Relaxed structures: TiSiC2

Biaxial strain was applied to TiSiC2 in the (0001) plane. Positive strain is tensile. Indices refer to the conventional cell of the ordered crystal (P3m1). The atoms and the rest of the lattice relaxed, so that the only stress is the imposed one.

TiSiC2 (P3m1), relaxed in LDA (SIESTA):
{"group": "P3m1", "cell": {"a": 3.167, "c": 10.533}, "sites": [["C", "1a", 0, 0, 0.7505], ["C", "1b", "1/3", "2/3", 0.5144], ["C", "1b", "1/3", "2/3", 0.9867], ["C", "1c", "2/3", "1/3", 0.2502], ["Si", "1a", 0, 0, 0.9325], ["Si", "1b", "1/3", "2/3", 0.6938], ["Ti", "1b", "1/3", "2/3", 0.1824], ["Ti", "1c", "2/3", "1/3", 0.4416]]}

TiSiC2 (P3m1), -1% biaxial strain in the (0001) plane, relaxed in PBEsol (VASP):
{"group": "P3m1", "cell": {"a": 3.147, "c": 10.638}, "sites": [["C", "1a", 0, 0, 0.7509], ["C", "1b", "1/3", "2/3", 0.5167], ["C", "1b", "1/3", "2/3", 0.9856], ["C", "1c", "2/3", "1/3", 0.2508], ["Si", "1a", 0, 0, 0.9314], ["Si", "1b", "1/3", "2/3", 0.6943], ["Ti", "1b", "1/3", "2/3", 0.1806], ["Ti", "1c", "2/3", "1/3", 0.4417]]}

TiSiC2 (P3m1), -1% biaxial strain in the (0001) plane, relaxed in r2SCAN (GPAW):
{"group": "P3m1", "cell": {"a": 3.161, "c": 10.676}, "sites": [["C", "1a", 0, 0, 0.7507], ["C", "1b", "1/3", "2/3", 0.5171], ["C", "1b", "1/3", "2/3", 0.985], ["C", "1c", "2/3", "1/3", 0.251], ["Si", "1a", 0, 0, 0.9308], ["Si", "1b", "1/3", "2/3", 0.6942], ["Ti", "1b", "1/3", "2/3", 0.1807], ["Ti", "1c", "2/3", "1/3", 0.4425]]}

TiSiC2 (P3m1), -1% biaxial strain in the (0001) plane, relaxed in LDA (SIESTA):
{"group": "P3m1", "cell": {"a": 3.135, "c": 10.597}, "sites": [["C", "1a", 0, 0, 0.7509], ["C", "1b", "1/3", "2/3", 0.516], ["C", "1b", "1/3", "2/3", 0.9864], ["C", "1c", "2/3", "1/3", 0.2508], ["Si", "1a", 0, 0, 0.9316], ["Si", "1b", "1/3", "2/3", 0.6941], ["Ti", "1b", "1/3", "2/3", 0.1809], ["Ti", "1c", "2/3", "1/3", 0.4412]]}

TiSiC2 (P3m1), +1% biaxial strain in the (0001) plane, relaxed in PBEsol (VASP):
{"group": "P3m1", "cell": {"a": 3.21, "c": 10.507}, "sites": [["C", "1a", 0, 0, 0.7501], ["C", "1b", "1/3", "2/3", 0.5136], ["C", "1b", "1/3", "2/3", 0.9863], ["C", "1c", "2/3", "1/3", 0.2497], ["Si", "1a", 0, 0, 0.9329], ["Si", "1b", "1/3", "2/3", 0.6936], ["Ti", "1b", "1/3", "2/3", 0.1835], ["Ti", "1c", "2/3", "1/3", 0.4423]]}

TiSiC2 (P3m1), +1% biaxial strain in the (0001) plane, relaxed in r2SCAN (GPAW):
{"group": "P3m1", "cell": {"a": 3.225, "c": 10.556}, "sites": [["C", "1a", 0, 0, 0.75], ["C", "1b", "1/3", "2/3", 0.5142], ["C", "1b", "1/3", "2/3", 0.9859], ["C", "1c", "2/3", "1/3", 0.25], ["Si", "1a", 0, 0, 0.9321], ["Si", "1b", "1/3", "2/3", 0.6934], ["Ti", "1b", "1/3", "2/3", 0.1834], ["Ti", "1c", "2/3", "1/3", 0.4431]]}

TiSiC2 (P3m1), +1% biaxial strain in the (0001) plane, relaxed in LDA (SIESTA):
{"group": "P3m1", "cell": {"a": 3.199, "c": 10.465}, "sites": [["C", "1a", 0, 0, 0.75], ["C", "1b", "1/3", "2/3", 0.5127], ["C", "1b", "1/3", "2/3", 0.9872], ["C", "1c", "2/3", "1/3", 0.2497], ["Si", "1a", 0, 0, 0.9333], ["Si", "1b", "1/3", "2/3", 0.6934], ["Ti", "1b", "1/3", "2/3", 0.1839], ["Ti", "1c", "2/3", "1/3", 0.4419]]}

TiSiC2 (P3m1), +2% biaxial strain in the (0001) plane, relaxed in PBEsol (VASP):
{"group": "P3m1", "cell": {"a": 3.242, "c": 10.437}, "sites": [["C", "1a", 0, 0, 0.7496], ["C", "1b", "1/3", "2/3", 0.5118], ["C", "1b", "1/3", "2/3", 0.9868], ["C", "1c", "2/3", "1/3", 0.2491], ["Si", "1a", 0, 0, 0.9337], ["Si", "1b", "1/3", "2/3", 0.6931], ["Ti", "1b", "1/3", "2/3", 0.1851], ["Ti", "1c", "2/3", "1/3", 0.4427]]}

TiSiC2 (P3m1), +2% biaxial strain in the (0001) plane, relaxed in r2SCAN (GPAW):
{"group": "P3m1", "cell": {"a": 3.257, "c": 10.492}, "sites": [["C", "1a", 0, 0, 0.7496], ["C", "1b", "1/3", "2/3", 0.5125], ["C", "1b", "1/3", "2/3", 0.9864], ["C", "1c", "2/3", "1/3", 0.2495], ["Si", "1a", 0, 0, 0.9328], ["Si", "1b", "1/3", "2/3", 0.6929], ["Ti", "1b", "1/3", "2/3", 0.1849], ["Ti", "1c", "2/3", "1/3", 0.4434]]}

TiSiC2 (P3m1), +2% biaxial strain in the (0001) plane, relaxed in LDA (SIESTA):
{"group": "P3m1", "cell": {"a": 3.23, "c": 10.393}, "sites": [["C", "1a", 0, 0, 0.7495], ["C", "1b", "1/3", "2/3", 0.5108], ["C", "1b", "1/3", "2/3", 0.9877], ["C", "1c", "2/3", "1/3", 0.2491], ["Si", "1a", 0, 0, 0.9341], ["Si", "1b", "1/3", "2/3", 0.6929], ["Ti", "1b", "1/3", "2/3", 0.1856], ["Ti", "1c", "2/3", "1/3", 0.4423]]}

TiSiC2 (P3m1), +2% biaxial strain in the (0001) plane, other dimensions held, relaxed in PBEsol (VASP):
{"group": "P3m1", "cell": {"a": 3.242, "c": 10.574}, "sites": [["C", "1a", 0, 0, 0.7499], ["C", "1b", "1/3", "2/3", 0.513], ["C", "1b", "1/3", "2/3", 0.9867], ["C", "1c", "2/3", "1/3", 0.2497], ["Si", "1a", 0, 0, 0.9329], ["Si", "1b", "1/3", "2/3", 0.6932], ["Ti", "1b", "1/3", "2/3", 0.1841], ["Ti", "1c", "2/3", "1/3", 0.4425]]}

TiSiC2 (P3m1), +2% biaxial strain in the (0001) plane, other dimensions held, relaxed in r2SCAN (GPAW):
{"group": "P3m1", "cell": {"a": 3.257, "c": 10.617}, "sites": [["C", "1a", 0, 0, 0.7499], ["C", "1b", "1/3", "2/3", 0.5136], ["C", "1b", "1/3", "2/3", 0.9862], ["C", "1c", "2/3", "1/3", 0.2499], ["Si", "1a", 0, 0, 0.9321], ["Si", "1b", "1/3", "2/3", 0.693], ["Ti", "1b", "1/3", "2/3", 0.184], ["Ti", "1c", "2/3", "1/3", 0.4433]]}

TiSiC2 (P3m1), +2% biaxial strain in the (0001) plane, other dimensions held, relaxed in LDA (SIESTA):
{"group": "P3m1", "cell": {"a": 3.23, "c": 10.533}, "sites": [["C", "1a", 0, 0, 0.7498], ["C", "1b", "1/3", "2/3", 0.512], ["C", "1b", "1/3", "2/3", 0.9876], ["C", "1c", "2/3", "1/3", 0.2496], ["Si", "1a", 0, 0, 0.9333], ["Si", "1b", "1/3", "2/3", 0.693], ["Ti", "1b", "1/3", "2/3", 0.1846], ["Ti", "1c", "2/3", "1/3", 0.442]]}
